Relaxed structures: Lu2IrCo

Hydrostatic pressure was applied to Lu2IrCo. The atoms and the lattice relaxed at each pressure.

Lu2IrCo (P4/mmm), spin-polarized, relaxed in r2SCAN (VASP):
{"group": "P4/mmm", "cell": {"a": 4.696, "c": 3.317}, "sites": [["Co", "1a", 0, 0, 0], ["Ir", "1c", 0.5, 0.5, 0], ["Lu", "2e", 0, 0.5, 0.5]]}

Lu2IrCo (P4/mmm), spin-polarized, relaxed in PBEsol (VASP):
{"group": "P4/mmm", "cell": {"a": 4.625, "c": 3.279}, "sites": [["Co", "1a", 0, 0, 0], ["Ir", "1c", 0.5, 0.5, 0], ["Lu", "2e", 0, 0.5, 0.5]]}

Lu2IrCo (P4/mmm), spin-polarized, relaxed in LDA (GPAW):
{"group": "P4/mmm", "cell": {"a": 4.559, "c": 3.251}, "sites": [["Co", "1a", 0, 0, 0], ["Ir", "1c", 0.5, 0.5, 0], ["Lu", "2e", 0, 0.5, 0.5]]}

Lu2IrCo (P4/mmm), spin-polarized, relaxed in MS-PBEl (VASP):
{"group": "P4/mmm", "cell": {"a": 4.681, "c": 3.314}, "sites": [["Co", "1a", 0, 0, 0], ["Ir", "1c", 0.5, 0.5, 0], ["Lu", "2e", 0, 0.5, 0.5]]}

Lu2IrCo (P4/mmm), at 2.5 GPa, spin-polarized, relaxed in r2SCAN (VASP):
{"group": "P4/mmm", "cell": {"a": 4.667, "c": 3.296}, "sites": [["Co", "1a", 0, 0, 0], ["Ir", "1c", 0.5, 0.5, 0], ["Lu", "2e", 0, 0.5, 0.5]]}

Lu2IrCo (P4/mmm), at 2.5 GPa, spin-polarized, relaxed in PBEsol (VASP):
{"group": "P4/mmm", "cell": {"a": 4.597, "c": 3.262}, "sites": [["Co", "1a", 0, 0, 0], ["Ir", "1c", 0.5, 0.5, 0], ["Lu", "2e", 0, 0.5, 0.5]]}

Lu2IrCo (P4/mmm), at 5 GPa, spin-polarized, relaxed in r2SCAN (VASP):
{"group": "P4/mmm", "cell": {"a": 4.639, "c": 3.277}, "sites": [["Co", "1a", 0, 0, 0], ["Ir", "1c", 0.5, 0.5, 0], ["Lu", "2e", 0, 0.5, 0.5]]}

Lu2IrCo (P4/mmm), at 5 GPa, spin-polarized, relaxed in PBEsol (VASP):
{"group": "P4/mmm", "cell": {"a": 4.571, "c": 3.246}, "sites": [["Co", "1a", 0, 0, 0], ["Ir", "1c", 0.5, 0.5, 0], ["Lu", "2e", 0, 0.5, 0.5]]}

Lu2IrCo (P4/mmm), at 10 GPa, spin-polarized, relaxed in r2SCAN (VASP):
{"group": "P4/mmm", "cell": {"a": 4.587, "c": 3.245}, "sites": [["Co", "1a", 0, 0, 0], ["Ir", "1c", 0.5, 0.5, 0], ["Lu", "2e", 0, 0.5, 0.5]]}

Lu2IrCo (P4/mmm), at 10 GPa, spin-polarized, relaxed in PBEsol (VASP):
{"group": "P4/mmm", "cell": {"a": 4.521, "c": 3.22}, "sites": [["Co", "1a", 0, 0, 0], ["Ir", "1c", 0.5, 0.5, 0], ["Lu", "2e", 0, 0.5, 0.5]]}

Lu2IrCo (P4/mmm), at 10 GPa, spin-polarized, relaxed in LDA (GPAW):
{"group": "P4/mmm", "cell": {"a": 4.466, "c": 3.198}, "sites": [["Co", "1a", 0, 0, 0], ["Ir", "1c", 0.5, 0.5, 0], ["Lu", "2e", 0, 0.5, 0.5]]}

Lu2IrCo (P4/mmm), at 10 GPa, spin-polarized, relaxed in MS-PBEl (VASP):
{"group": "P4/mmm", "cell": {"a": 4.58, "c": 3.237}, "sites": [["Co", "1a", 0, 0, 0], ["Ir", "1c", 0.5, 0.5, 0], ["Lu", "2e", 0, 0.5, 0.5]]}
